Orthorhombic AgCd2InSe2S2 from first principles

AgCd2InSe2S2 was built from NaCd2InS4 (I-42m) by replacing 50% of the S by Se in an ordered pattern, then replacing Na by Ag.

We optimised the atoms and lattice with plane-wave r2SCAN in our DFT code, keeping the symmetry. We then ran the hybrid HSE06 (our DFT code) and LDA+SOC (GPAW) on the result. For comparison we relaxed it with PBEsol (our DFT code).

Computing times, on virtual CPUs of a shared AMD EPYC server
Method | k-points | One run
r2SCAN (our DFT code) | 5×5×5 | 80 s on 1 CPU
PBEsol (our DFT code) | 5×5×5 | 50 s on 1 CPU
LDA+SOC (GPAW) | 5×5×5 | not given
r2SCAN+D3(BJ) (our DFT code) | 5×5×5 | 94 s on 1 CPU
rMS-RPBEl (VASP) | 5×5×5 | not given
HSE06 (our DFT code) | 3×3×3 | 65 s on 1 CPU
HSE12 (our DFT code) | 3×3×3 | 70 s on 1 CPU
One run is the wall time to compute the 8-atom cell from scratch, at fixed geometry with those k-points, plus any analysis of its bands, orbitals and charges, which differs between methods.

The formation energy's elemental references include the S8 molecule.

Orthorhombic, Fmm2 (No. 42), with a = 8.495 Å, b = 8.512 Å, c = 11.794 Å
Ag 4a (0, 0, 0.9831)
Se 8d (0.248, 0, 0.1236)
S 8c (0, 0.239, 0.3776)
Cd 8b (1/4, 1/4, 0.2572)
In 4a (0, 0, 0.5003)

Cd has 2 S at 2.56 and 2 Se at 2.65 Å; In has 2 S at 2.50 and 2 Se at 2.58 Å; Ag has 2 S at 2.54 and 2 Se at 2.68 Å.

Property | Method and value
Band gap (eV) | r2SCAN gives 0.91, HSE06 gives 1.47, PBEsol gives 0.39, LDA+SOC gives 0.21
Formation energy (eV/atom) | r2SCAN gives −0.675, PBEsol gives −0.501
Volume per atom (Å³) | r2SCAN gives 26.65, PBEsol gives 25.90
Bulk modulus (GPa) | PBEsol gives 57
Harmonic-mean electron mass (m_e) | r2SCAN gives 0.112, PBEsol gives 0.059
Harmonic-mean hole mass (m_e) | r2SCAN gives 0.35
Shear modulus (GPa) | PBEsol gives 16
Debye temperature from elasticity (K) | PBEsol gives 194
Highest TO phonon at Γ (cm⁻¹) | r2SCAN gives 298, PBEsol gives 294

In r2SCAN the gap is direct; the valence edge is mainly S p and Se p.

At 0 K, r2SCAN finds no imaginary vibration at the zone centre.